Sn4S3Se2Te3 (Pm)

The starting structure is that of SnS2 (P6_3mc), with 3/8 of the S replaced by Te and 1/4 of the S replaced by Se in one ordered arrangement.

How was it computed?
We optimised the atoms and lattice with plane-wave PBE+D3(BJ), keeping the symmetry. We then ran r2SCAN on the result.

Computing times, on virtual CPUs of a shared Intel Xeon (Granite Rapids) server
Method | k-points | One run
PBE+D3(BJ) | 5×9×3 | 3.2 min on 2 CPUs
r2SCAN | 5×9×3 | 6.1 min on 1 CPU
One run is the wall time to compute the 12-atom cell from scratch, at fixed geometry with those k-points, plus any analysis of its bands, orbitals and charges, which differs between methods.

The density of states is a broadened average over interpolated bands, and can be 20% or more from the value at the Fermi level itself. The formation energy's elemental references include the S8 molecule.

Where are the atoms?
The crystal is monoclinic (Pm). Its primitive cell in POSCAR format:
Sn4S3Se2Te3
1.0
0 6.6496 0.0001
3.86 0 0
0 -0.063 -12.4149
S Se Sn Te
3 2 4 3
Direct
0.9976 0 0.0073
0.6649 0 0.2372
0.5023 0.5 0.0048
0.9933 0 0.4842
0.5041 0.5 0.4855
0.1665 0.5 0.6117
0.8292 0.5 0.1244
0.6659 0 0.617
0.339 0 0.1213
0.8378 0.5 0.7698
0.1703 0.5 0.2704
0.3291 0 0.7665

What does the calculation predict?
Property | PBE+D3(BJ) | r2SCAN
Formation energy (eV/atom) | −0.293 | n/a
Volume per atom (Å³) | 26.55 | n/a
Density of states within 0.4 eV of E_F (states/eV per atom) | 0.29 | 0.23

It has no band gap in PBE+D3(BJ).